Relaxed structures: SrCaAl2O6

Hydrostatic pressure was applied to SrCaAl2O6. The atoms and the lattice relaxed at each pressure.

SrCaAl2O6 (P4/mmm), at 3 GPa, relaxed in PBE (VASP):
{"group": "P4/mmm", "cell": {"a": 5.336, "c": 3.766}, "sites": [["Al", "2e", 0, 0.5, 0.5], ["Ca", "1a", 0, 0, 0], ["O", "2f", 0, 0.5, 0], ["O", "4k", 0.2463, 0.2463, 0.5], ["Sr", "1c", 0.5, 0.5, 0]]}

SrCaAl2O6 (P4/mmm), at 6 GPa, relaxed in PBE (VASP):
{"group": "P4/mmm", "cell": {"a": 5.306, "c": 3.744}, "sites": [["Al", "2e", 0, 0.5, 0.5], ["Ca", "1a", 0, 0, 0], ["O", "2f", 0, 0.5, 0], ["O", "4k", 0.2462, 0.2462, 0.5], ["Sr", "1c", 0.5, 0.5, 0]]}

SrCaAl2O6 (P4/mmm), at 9 GPa, relaxed in PBE (VASP):
{"group": "P4/mmm", "cell": {"a": 5.277, "c": 3.724}, "sites": [["Al", "2e", 0, 0.5, 0.5], ["Ca", "1a", 0, 0, 0], ["O", "2f", 0, 0.5, 0], ["O", "4k", 0.2461, 0.2461, 0.5], ["Sr", "1c", 0.5, 0.5, 0]]}
